Relaxed structures: Y4PdAg2Ga

In Y4PdAg2Ga, one Ga atom in 4 was replaced by Cd or In. All runs used one cell of 32 atoms, in which the atoms and the lattice relaxed.

Y4PdAg2Ga (R-3m), relaxed in PBEsol:
{"group": "R-3m", "cell": {"a": 5.004, "c": 24.533}, "sites": [["Ag", "6c", 0, 0, 0.2458], ["Ga", "3b", 0, 0, 0.5], ["Pd", "3a", 0, 0, 0], ["Y", "6c", 0, 0, 0.1222], ["Y", "6c", 0, 0, 0.3728]]}

Y4PdAg2Ga (R-3m), relaxed in r2SCAN+rVV10:
{"group": "R-3m", "cell": {"a": 5.036, "c": 24.71}, "sites": [["Ag", "6c", 0, 0, 0.2467], ["Ga", "3b", 0, 0, 0.5], ["Pd", "3a", 0, 0, 0], ["Y", "6c", 0, 0, 0.1225], ["Y", "6c", 0, 0, 0.3729]]}

Y4PdAg2Ga (R-3m), relaxed in HSE06:
{"group": "R-3m", "cell": {"a": 5.076, "c": 24.93}, "sites": [["Ag", "6c", 0, 0, 0.2467], ["Ga", "3b", 0, 0, 0.5], ["Pd", "3a", 0, 0, 0], ["Y", "6c", 0, 0, 0.1225], ["Y", "6c", 0, 0, 0.3729]]}

Y4PdAg2Ga (R-3m), relaxed in HSEsol:
{"group": "R-3m", "cell": {"a": 5.02, "c": 24.635}, "sites": [["Ag", "6c", 0, 0, 0.2462], ["Ga", "3b", 0, 0, 0.5], ["Pd", "3a", 0, 0, 0], ["Y", "6c", 0, 0, 0.1223], ["Y", "6c", 0, 0, 0.3728]]}

Cd substituting for Ga in Y4PdAg2Ga (R-3m), 1 in 4, relaxed in r2SCAN:
{"group": "R-3m", "cell": {"a": 10.154, "c": 24.863}, "sites": [["Ag", "6c", 0, 0, 0.2534], ["Ag", "18h", 0.0045, 0.5022, 0.7457], ["Cd", "3a", 0, 0, 0], ["Ga", "9e", 0, 0.5, 0], ["Pd", "3b", 0, 0, 0.5], ["Pd", "9d", 0, 0.5, 0.5], ["Y", "6c", 0, 0, 0.1295], ["Y", "6c", 0, 0, 0.378], ["Y", "18h", 0.0029, 0.5015, 0.1271], ["Y", "18h", 0.0056, 0.5028, 0.3786]]}

Cd substituting for Ga in Y4PdAg2Ga (R-3m), 1 in 4, relaxed in PBEsol:
{"group": "R-3m", "cell": {"a": 10.039, "c": 24.583}, "sites": [["Ag", "6c", 0, 0, 0.2544], ["Ag", "18h", 0.0034, 0.5017, 0.7449], ["Cd", "3a", 0, 0, 0], ["Ga", "9e", 0, 0.5, 0], ["Pd", "3b", 0, 0, 0.5], ["Pd", "9d", 0, 0.5, 0.5], ["Y", "6c", 0, 0, 0.1295], ["Y", "6c", 0, 0, 0.3782], ["Y", "18h", 0.0025, 0.5012, 0.1272], ["Y", "18h", 0.0052, 0.5026, 0.3788]]}

Cd substituting for Ga in Y4PdAg2Ga (R-3m), 1 in 4, relaxed in r2SCAN+rVV10:
{"group": "R-3m", "cell": {"a": 10.106, "c": 24.746}, "sites": [["Ag", "6c", 0, 0, 0.2535], ["Ag", "18h", 0.0044, 0.5022, 0.7456], ["Cd", "3a", 0, 0, 0], ["Ga", "9e", 0, 0.5, 0], ["Pd", "3b", 0, 0, 0.5], ["Pd", "9d", 0, 0.5, 0.5], ["Y", "6c", 0, 0, 0.1295], ["Y", "6c", 0, 0, 0.378], ["Y", "18h", 0.0028, 0.5014, 0.1271], ["Y", "18h", 0.0055, 0.5028, 0.3786]]}

Cd substituting for Ga in Y4PdAg2Ga (R-3m), 1 in 4, relaxed in HSE06:
{"group": "R-3m", "cell": {"a": 10.192, "c": 24.959}, "sites": [["Ag", "6c", 0, 0, 0.2535], ["Ag", "18h", 0.0039, 0.5019, 0.7456], ["Cd", "3a", 0, 0, 0], ["Ga", "9e", 0, 0.5, 0], ["Pd", "3b", 0, 0, 0.5], ["Pd", "9d", 0, 0.5, 0.5], ["Y", "6c", 0, 0, 0.1295], ["Y", "6c", 0, 0, 0.378], ["Y", "18h", 0.0028, 0.5014, 0.127], ["Y", "18h", 0.0056, 0.5028, 0.3786]]}

Cd substituting for Ga in Y4PdAg2Ga (R-3m), 1 in 4, relaxed in HSEsol:
{"group": "R-3m", "cell": {"a": 10.076, "c": 24.672}, "sites": [["Ag", "6c", 0, 0, 0.254], ["Ag", "18h", 0.0037, 0.5018, 0.7452], ["Cd", "3a", 0, 0, 0], ["Ga", "9e", 0, 0.5, 0], ["Pd", "3b", 0, 0, 0.5], ["Pd", "9d", 0, 0.5, 0.5], ["Y", "6c", 0, 0, 0.1296], ["Y", "6c", 0, 0, 0.3782], ["Y", "18h", 0.0027, 0.5013, 0.1272], ["Y", "18h", 0.0054, 0.5027, 0.3788]]}

In substituting for Ga in Y4PdAg2Ga (R-3m), 1 in 4, relaxed in r2SCAN:
{"group": "R-3m", "cell": {"a": 10.156, "c": 24.889}, "sites": [["Ag", "6c", 0, 0, 0.2532], ["Ag", "18h", 0.004, 0.502, 0.7456], ["Ga", "9e", 0, 0.5, 0], ["In", "3a", 0, 0, 0], ["Pd", "3b", 0, 0, 0.5], ["Pd", "9d", 0, 0.5, 0.5], ["Y", "6c", 0, 0, 0.1299], ["Y", "6c", 0, 0, 0.3781], ["Y", "18h", 0.003, 0.5015, 0.1272], ["Y", "18h", 0.0073, 0.5037, 0.3787]]}

In substituting for Ga in Y4PdAg2Ga (R-3m), 1 in 4, relaxed in PBEsol:
{"group": "R-3m", "cell": {"a": 10.043, "c": 24.599}, "sites": [["Ag", "6c", 0, 0, 0.2542], ["Ag", "18h", 0.0035, 0.5018, 0.7446], ["Ga", "9e", 0, 0.5, 0], ["In", "3a", 0, 0, 0], ["Pd", "3b", 0, 0, 0.5], ["Pd", "9d", 0, 0.5, 0.5], ["Y", "6c", 0, 0, 0.1299], ["Y", "6c", 0, 0, 0.3783], ["Y", "18h", 0.0028, 0.5014, 0.1274], ["Y", "18h", 0.0069, 0.5035, 0.379]]}

In substituting for Ga in Y4PdAg2Ga (R-3m), 1 in 4, relaxed in r2SCAN+rVV10:
{"group": "R-3m", "cell": {"a": 10.109, "c": 24.771}, "sites": [["Ag", "6c", 0, 0, 0.2533], ["Ag", "18h", 0.0041, 0.5021, 0.7455], ["Ga", "9e", 0, 0.5, 0], ["In", "3a", 0, 0, 0], ["Pd", "3b", 0, 0, 0.5], ["Pd", "9d", 0, 0.5, 0.5], ["Y", "6c", 0, 0, 0.1299], ["Y", "6c", 0, 0, 0.3782], ["Y", "18h", 0.003, 0.5015, 0.1273], ["Y", "18h", 0.0073, 0.5037, 0.3787]]}

In substituting for Ga in Y4PdAg2Ga (R-3m), 1 in 4, relaxed in HSE06:
{"group": "R-3m", "cell": {"a": 10.19, "c": 24.988}, "sites": [["Ag", "6c", 0, 0, 0.2533], ["Ag", "18h", 0.0034, 0.5017, 0.7456], ["Ga", "9e", 0, 0.5, 0], ["In", "3a", 0, 0, 0], ["Pd", "3b", 0, 0, 0.5], ["Pd", "9d", 0, 0.5, 0.5], ["Y", "6c", 0, 0, 0.1298], ["Y", "6c", 0, 0, 0.3781], ["Y", "18h", 0.0027, 0.5014, 0.1272], ["Y", "18h", 0.0071, 0.5035, 0.3787]]}

In substituting for Ga in Y4PdAg2Ga (R-3m), 1 in 4, relaxed in HSEsol:
{"group": "R-3m", "cell": {"a": 10.076, "c": 24.693}, "sites": [["Ag", "6c", 0, 0, 0.2538], ["Ag", "18h", 0.0035, 0.5017, 0.7451], ["Ga", "9e", 0, 0.5, 0], ["In", "3a", 0, 0, 0], ["Pd", "3b", 0, 0, 0.5], ["Pd", "9d", 0, 0.5, 0.5], ["Y", "6c", 0, 0, 0.1299], ["Y", "6c", 0, 0, 0.3783], ["Y", "18h", 0.0028, 0.5014, 0.1273], ["Y", "18h", 0.007, 0.5035, 0.3789]]}
